Crystal record: Ti2MoReS8 (Pmm2)

Ti2MoReS8 was modelled from W2MoReS8 (Pmm2; itself made from MoS2 by substitution) by replacing W by Ti.

Method
Structure relaxed by PBE+D3(BJ) in the program VASP. Also run on that structure: r2SCAN (Quantum ESPRESSO).

Computing times, on virtual CPUs of a shared server
Method | k-points | One run
PBE+D3(BJ) (VASP) | 10×3×6 | not given
r2SCAN (Quantum ESPRESSO) | 10×3×6 | 9.3 min on 8 CPUs
One run is the wall time to compute the 12-atom cell from scratch, at fixed geometry with those k-points, plus any analysis of its bands, orbitals and charges, which differs between methods.

The density of states is a broadened average over interpolated bands, and can be 20% or more from the value at the Fermi level itself. The formation energy's elemental references include the S8 molecule.

Structure
The crystal is orthorhombic (Pmm2). Its primitive cell in extended XYZ format, in Å:
12
Lattice="0 3.1765 0 0 0 11.8131 5.6 0 0" pbc="T T T"
S 0.93 1.588 4.367
S 1.837 0 1.534
S 0.93 1.588 7.446
S 1.837 0 10.279
S 3.779 0 4.399
S 4.655 1.588 1.541
S 3.779 0 7.415
S 4.655 1.588 10.272
Mo 0.916 1.588 0
Ti 1.838 0 5.907
Ti 3.741 0 0
Re 4.706 1.588 5.907

Properties
Method | Formation energy (eV/atom) | Volume per atom (Å³) | Density of states within 0.4 eV of E_F (states/eV per atom)
PBE+D3(BJ) | −1.036 | 17.51 | 0.43
r2SCAN | n/a | n/a | 0.38

It has no band gap in PBE+D3(BJ), and the states at the Fermi level are mainly Ti d, Mo d and S p. The tight-binding model GFN1-xTB has no result, as it relaxes the crystal to another structure.